Relaxed structures: Ba2Mn4PbGe3

In Ba2Mn4PbGe3, every Ba atom was replaced by Ca or Sr. Each began in the structure of Ba2Mn4PbGe3, and the atoms and the lattice relaxed within its symmetry.

Ba2Mn4PbGe3 (Amm2), spin-polarized, relaxed in SOGGA (VASP):
{"group": "Amm2", "cell": {"a": 5.867, "b": 5.85, "c": 12.144}, "sites": [["Ba", "2a", 0, 0, 0.9915], ["Ba", "2b", 0.5, 0, 0.4992], ["Ge", "2a", 0, 0, 0.3528], ["Ge", "2b", 0.5, 0, 0.1273], ["Ge", "2b", 0.5, 0, 0.857], ["Mn", "8f", 0.2793, 0.2231, 0.2559], ["Pb", "2a", 0, 0, 0.6488]]}

Ca2Mn4PbGe3 (Amm2), spin-polarized, relaxed in SOGGA (VASP):
{"group": "Amm2", "cell": {"a": 5.695, "b": 5.642, "c": 11.108}, "sites": [["Ca", "2a", 0, 0, 0.9898], ["Ca", "2b", 0.5, 0, 0.4973], ["Ge", "2a", 0, 0, 0.3653], ["Ge", "2b", 0.5, 0, 0.1146], ["Ge", "2b", 0.5, 0, 0.8822], ["Mn", "8f", 0.2776, 0.2344, 0.2561], ["Pb", "2a", 0, 0, 0.6265]]}

Ca2Mn4PbGe3 (Amm2), spin-polarized, relaxed in r2SCAN (our DFT code) (doubtful):
{"group": "Amm2", "cell": {"a": 6.133, "b": 6.078, "c": 11.236}, "sites": [["Ca", "2a", 0, 0, 0.9939], ["Ca", "2b", 0.5, 0, 0.4994], ["Ge", "2a", 0, 0, 0.3682], ["Ge", "2b", 0.5, 0, 0.1143], ["Ge", "2b", 0.5, 0, 0.8845], ["Mn", "8f", 0.2682, 0.239, 0.2552], ["Pb", "2a", 0, 0, 0.6187]]}

Sr2Mn4PbGe3 (Amm2), spin-polarized, relaxed in SOGGA (VASP):
{"group": "Amm2", "cell": {"a": 5.818, "b": 5.778, "c": 11.339}, "sites": [["Ge", "2a", 0, 0, 0.3592], ["Ge", "2b", 0.5, 0, 0.1171], ["Ge", "2b", 0.5, 0, 0.8742], ["Mn", "8f", 0.2805, 0.2296, 0.2555], ["Pb", "2a", 0, 0, 0.6366], ["Sr", "2a", 0, 0, 0.9913], ["Sr", "2b", 0.5, 0, 0.4994]]}

Sr2Mn4PbGe3 (Amm2), spin-polarized, relaxed in r2SCAN (our DFT code) (doubtful):
{"group": "Amm2", "cell": {"a": 6.3, "b": 6.253, "c": 11.384}, "sites": [["Ge", "2a", 0, 0, 0.3633], ["Ge", "2b", 0.5, 0, 0.1194], ["Ge", "2b", 0.5, 0, 0.876], ["Mn", "8f", 0.2668, 0.2369, 0.2548], ["Pb", "2a", 0, 0, 0.6263], ["Sr", "2a", 0, 0, 0.9946], ["Sr", "2b", 0.5, 0, 0.5011]]}

Ca2Mn4PbGe3 (Amm2), held on the lattice of Ba2Mn4PbGe3, spin-polarized, relaxed in PBEsol (our DFT code) (doubtful):
{"group": "Amm2", "cell": {"a": 5.87, "b": 5.856, "c": 12.346}, "sites": [["Ca", "2a", 0, 0, 0.9861], ["Ca", "2b", 0.5, 0, 0.4908], ["Ge", "2a", 0, 0, 0.36], ["Ge", "2b", 0.5, 0, 0.1311], ["Ge", "2b", 0.5, 0, 0.8675], ["Mn", "8f", 0.273, 0.2324, 0.2579], ["Pb", "2a", 0, 0, 0.6331]]}

Ca2Mn4PbGe3 (Amm2), held on the lattice of Ba2Mn4PbGe3, spin-polarized, relaxed in SOGGA (VASP):
{"group": "Amm2", "cell": {"a": 5.869, "b": 5.85, "c": 12.142}, "sites": [["Ca", "2a", 0, 0, 0.9874], ["Ca", "2b", 0.5, 0, 0.4925], ["Ge", "2a", 0, 0, 0.3602], ["Ge", "2b", 0.5, 0, 0.1276], ["Ge", "2b", 0.5, 0, 0.871], ["Mn", "8f", 0.2743, 0.2334, 0.2573], ["Pb", "2a", 0, 0, 0.632]]}

Ca2Mn4PbGe3 (Amm2), held on the lattice of Ba2Mn4PbGe3, spin-polarized, relaxed in r2SCAN (our DFT code) (doubtful):
{"group": "Amm2", "cell": {"a": 6.426, "b": 6.4, "c": 11.964}, "sites": [["Ca", "2a", 0, 0, 0.9905], ["Ca", "2b", 0.5, 0, 0.4985], ["Ge", "2a", 0, 0, 0.3629], ["Ge", "2b", 0.5, 0, 0.127], ["Ge", "2b", 0.5, 0, 0.8761], ["Mn", "8f", 0.2652, 0.2401, 0.256], ["Pb", "2a", 0, 0, 0.621]]}
